Sc6CoO12 (R-3)

This crystal was modelled from Sc6IrO12 (R-3) by replacing Ir by Co.

Method
We optimised the atoms and lattice with plane-wave r2SCAN in our DFT code, keeping the symmetry. For comparison we relaxed it with the hybrid HSE06 (our DFT code).

Computing times, on virtual CPUs of a shared AMD EPYC server
Method | k-points | One run
r2SCAN (our DFT code) | 5×5×5 | 1.8 min on 1 CPU
SCAN+rVV10 (VASP) | 5×5×5 | not given
HSE06 (our DFT code) | 5×5×5 | 2 min on 8 CPUs
One run is the wall time to compute the 19-atom cell from scratch, at fixed geometry with those k-points, plus any analysis of its bands, orbitals and charges, which differs between methods.

r2SCAN tends to overstate a metal's moments. HSE06 tends to make a metal's bands too wide and its moments too large, so a GGA is often nearer to measurement. The spins were started parallel, and another order may lie lower. A review of the runs doubts the band gap from HSE06 (our DFT code), as the run may have ended in a false, metastable or unconverged electronic or spin state.

Properties
Property | Method and value
Formation energy (eV/atom) | r2SCAN gives −3.118, HSE06 gives −2.925
Spin moment per atom (μB) | r2SCAN gives 0.16, HSE06 gives 0.16
Volume per atom (Å³) | r2SCAN gives 10.90, HSE06 gives 10.96

It has no band gap in r2SCAN, and the states at the Fermi level are mainly O p and Co d. It has none in HSE06 either. Local-orbital PBEsol in the program CP2K has no result, as it didn't converge within the allowed steps. PBEsol+DMFT in the program w2dynamics has no result, as its Monte Carlo chains stayed in different states.

Stability
At 0 K, r2SCAN finds no imaginary vibration at the zone centre.

Structure
The crystal is trigonal (R-3). Its primitive cell in extended XYZ format, in Å:
19
Lattice="4.5394 2.6208 2.9007 -4.5394 2.6208 2.9007 0 -5.2416 2.9007" pbc="T T T"
O -1.024 -4.066 3.892
O 1.024 4.066 4.81
O -3.009 2.92 3.892
O 3.009 -2.92 4.81
O 4.033 1.146 3.892
O -4.033 -1.146 4.81
O -1.137 1.509 5.235
O 1.137 -1.509 3.468
O 1.875 0.23 5.235
O -1.875 -0.23 3.468
O -0.739 -1.739 5.235
O 0.739 1.739 3.468
Sc -1.353 1.686 3.108
Sc 1.353 -1.686 5.595
Sc 2.137 0.328 3.108
Sc -2.137 -0.328 5.595
Sc -0.784 -2.015 3.108
Sc 0.784 2.015 5.595
Co 0 0 0